Relaxed structures: Ca3InNSb2

In Ca3InNSb2, every In atom was replaced by Al or Sc. Each began in the structure of Ca3InNSb2, and the atoms and the lattice relaxed within its symmetry.

Ca3InNSb2 (Immm), relaxed in PBEsol (VASP):
{"group": "Immm", "cell": {"a": 4.584, "b": 4.692, "c": 15.781}, "sites": [["Ca", "2a", 0, 0, 0], ["Ca", "4j", 0, 0.5, 0.1561], ["In", "2c", 0, 0, 0.5], ["N", "2d", 0, 0.5, 0], ["Sb", "4j", 0, 0.5, 0.3593]]}

Ca3InNSb2 (Immm), relaxed in MS1 (VASP):
{"group": "Immm", "cell": {"a": 4.667, "b": 4.757, "c": 15.995}, "sites": [["Ca", "2a", 0, 0, 0], ["Ca", "4j", 0, 0.5, 0.1563], ["In", "2c", 0, 0, 0.5], ["N", "2d", 0, 0.5, 0], ["Sb", "4j", 0, 0.5, 0.3604]]}

Ca3AlNSb2 (Immm), relaxed in PBEsol (VASP):
{"group": "Immm", "cell": {"a": 4.154, "b": 4.737, "c": 15.974}, "sites": [["Al", "2c", 0, 0, 0.5], ["Ca", "2a", 0, 0, 0], ["Ca", "4j", 0, 0.5, 0.1579], ["N", "2d", 0, 0.5, 0], ["Sb", "4j", 0, 0.5, 0.3593]]}

Ca3AlNSb2 (Immm), relaxed in MS1 (VASP):
{"group": "Immm", "cell": {"a": 4.207, "b": 4.811, "c": 16.256}, "sites": [["Al", "2c", 0, 0, 0.5], ["Ca", "2a", 0, 0, 0], ["Ca", "4j", 0, 0.5, 0.1584], ["N", "2d", 0, 0.5, 0], ["Sb", "4j", 0, 0.5, 0.3599]]}

Ca3ScNSb2 (Immm), relaxed in PBEsol (VASP):
{"group": "Immm", "cell": {"a": 4.465, "b": 4.675, "c": 15.831}, "sites": [["Ca", "2a", 0, 0, 0], ["Ca", "4j", 0, 0.5, 0.1604], ["N", "2d", 0, 0.5, 0], ["Sb", "4j", 0, 0.5, 0.3627], ["Sc", "2c", 0, 0, 0.5]]}

Ca3ScNSb2 (Immm), relaxed in MS1 (VASP):
{"group": "Immm", "cell": {"a": 4.539, "b": 4.747, "c": 16.106}, "sites": [["Ca", "2a", 0, 0, 0], ["Ca", "4j", 0, 0.5, 0.1614], ["N", "2d", 0, 0.5, 0], ["Sb", "4j", 0, 0.5, 0.3633], ["Sc", "2c", 0, 0, 0.5]]}
